Cubic Fe2CoGe from first principles

The starting structure is a calculated one from the Materials Cloud three-dimensional crystals database, as copied in the data set Massive Atomic Diversity.

How was it computed?
VASP relaxed the cell in r2SCAN, with PBE PAW potentials (Fe, Co, Ge_d), a 500 eV cutoff, Gaussian smearing of 0.1 eV. A copy was also relaxed with PBEsol (VASP) and the machine-learned potential PET-OMat-S.

Computing times, on virtual CPUs of a shared Intel Xeon server
Method | k-points | One run
r2SCAN (VASP) | 12×12×12 | not given
PBEsol (VASP) | 12×12×12 | not given
OFR2 (VASP) | 12×12×12 | not given
LAK (VASP) | 12×12×12 | not given
RPA@PBEsol (VASP) | n/a | not given
PET-OMat-S | n/a | under 1 s on 1 CPU
PBEsol+DMFT (w2dynamics) | 14×14×14 | 13 min on 8 CPUs
One run is the wall time to compute the 4-atom cell from scratch, at fixed geometry with those k-points, plus any analysis of its bands, orbitals and charges, which differs between methods. The RPA's time for a cell covers about twenty starts of its program, on the primitive cell and several k-meshes, which count as one run. DMFT's k-points and times are for primitive cells, which can have fewer atoms, and one run covers its bands and all the iterations of its loop.

r2SCAN tends to overstate a metal's moments. Optical values are for the mean permittivity over polarisations, from direct transitions, broadened by 0.1 eV or more, and lack excitons, local fields and phonons. They have a k-mesh of their own (22×22×22), which can leave them a few per cent off. Free electrons have Gaussian fillings of 0.2 eV here, and an assumed damping of 0.1 eV. In tests on known metals, the reflectance of orange or red light was typically 5 points off, but up to 30 in coloured ones such as copper and gold. The spins were started parallel, and another order may lie lower.

Where are the atoms?
The crystal is cubic (F-43m). Its primitive cell in extended XYZ format, in Å:
4
Lattice="0 2.8466 2.8466 2.8466 0 2.8466 2.8466 2.8466 0" pbc="T T T"
Fe 0 0 0
Fe 4.27 4.27 4.27
Co 2.847 2.847 2.847
Ge 1.423 1.423 1.423

What is known of its stability?
At 0 K, PET-OMat-S finds no imaginary vibration in a supercell of 32 atoms. The RPA's numerical error is about 5 meV per atom in a crystal with a clear gap and 15 in one without (40 in a magnetic metal), or at times three times that, so it doesn't resolve smaller differences. Its formation energies count from magnetic elements whose own energies can be 0.1 to 0.2 eV per atom off. In RPA@PBEsol (VASP), at the r2SCAN geometry and so with some strain energy, this crystal's formation energy from the elements is −0.154 eV/atom.

What does the calculation predict?
Method | Formation energy (eV/atom) | Spin moment per atom (μB) | Volume per atom (Å³) | Reflectance at 589 nm (%)
r2SCAN | −0.118 | 1.48 | 11.53 | 59.4
PBEsol | −0.206 | 1.25 | 11.17 | 61.4
PET-OMat-S | −0.166 | n/a | 11.67 | n/a

It has no band gap in r2SCAN, and the states at the Fermi level are mainly Fe d and Co d. In GPAW, PBEsol gives a reflectance at 589 nm of 56.0% (while in VASP it gives 61.4%). Dynamical mean-field theory (PBEsol+DMFT in w2dynamics; U = 7.3 eV and J = 0.88 eV on Co d; U = 6.6 eV and J = 0.82 eV on Fe d) describes the paramagnet at 600 K. Such results depend on U and J. The paramagnet is a bad metal, in which d electrons of Fe scatter too strongly to form quasiparticles, so it has no mass enhancement. It has unscreened d moments of up to 2.5 μB.

What has been measured?
The measured lattice constant a is 5.78 Å at 295 K (Gasi et al., 2013), while r2SCAN gives 5.693 Å. The measured saturation moment per atom is 1.35 μB at 5 K (Gasi et al., 2013; it includes the orbital moment), while r2SCAN gives 1.48 μB.